Relaxed structures: RuAl

One point defect at a time was put into RuAl: Al vacancy; Ru-on-Al antisite; Ru vacancy. The perfect cell has 32 atoms. Its lattice was held, and the atoms relaxed.

A neutral Ru-on-Al antisite in RuAl (Pm-3m), 32-atom cell, relaxed in PBEsol:
{"group": "Fm-3m", "cell": {"a": 11.903}, "sites": [["Al", "4b", 0, 0, 0.5], ["Al", "8c", 0.25, 0.25, 0.25], ["Al", "24d", 0, 0.25, 0.25], ["Al", "24e", 0, 0, 0.251], ["Ru", "4a", 0, 0, 0], ["Ru", "32f", 0.1248, 0.1248, 0.1248], ["Ru", "32f", 0.1259, 0.1259, 0.3741]]}
